Relaxed structures: Cs2PdF6

In Cs2PdF6, one Pd atom in 4 was replaced by Ag, Pt or Au. All runs used one cell of 36 atoms, in which the atoms and the lattice relaxed.

Ag substituting for Pd in Cs2PdF6 (Fm-3m), 1 in 4, spin-polarized, relaxed in PBEsol (GPAW):
{"group": "Pm-3m", "cell": {"a": 8.964}, "sites": [["Ag", "1a", 0, 0, 0], ["Cs", "8g", 0.2505, 0.2505, 0.2505], ["F", "6e", 0, 0, 0.2209], ["F", "6f", 0.215, 0.5, 0.5], ["F", "12h", 0, 0.2851, 0.5], ["Pd", "3c", 0, 0.5, 0.5]]}

Pt substituting for Pd in Cs2PdF6 (Fm-3m), 1 in 4, relaxed in PBEsol (GPAW):
{"group": "Pm-3m", "cell": {"a": 8.958}, "sites": [["Cs", "8g", 0.2502, 0.2502, 0.2502], ["F", "6e", 0, 0, 0.2171], ["F", "6f", 0.2151, 0.5, 0.5], ["F", "12h", 0, 0.2849, 0.5], ["Pd", "3c", 0, 0.5, 0.5], ["Pt", "1a", 0, 0, 0]]}

Au substituting for Pd in Cs2PdF6 (Fm-3m), 1 in 4, spin-polarized, relaxed in PBEsol (GPAW):
{"group": "P4/mmm", "cell": {"a": 8.903, "c": 9.128}, "sites": [["Au", "1c", 0.5, 0.5, 0], ["Cs", "8r", 0.2504, 0.2504, 0.254], ["F", "2g", 0, 0, 0.2113], ["F", "2h", 0.5, 0.5, 0.2366], ["F", "4i", 0, 0.5, 0.2888], ["F", "4l", 0, 0.2165, 0], ["F", "4m", 0, 0.2835, 0.5], ["F", "4n", 0.2782, 0.5, 0], ["F", "4o", 0.2162, 0.5, 0.5], ["Pd", "1a", 0, 0, 0], ["Pd", "2e", 0, 0.5, 0.5]]}
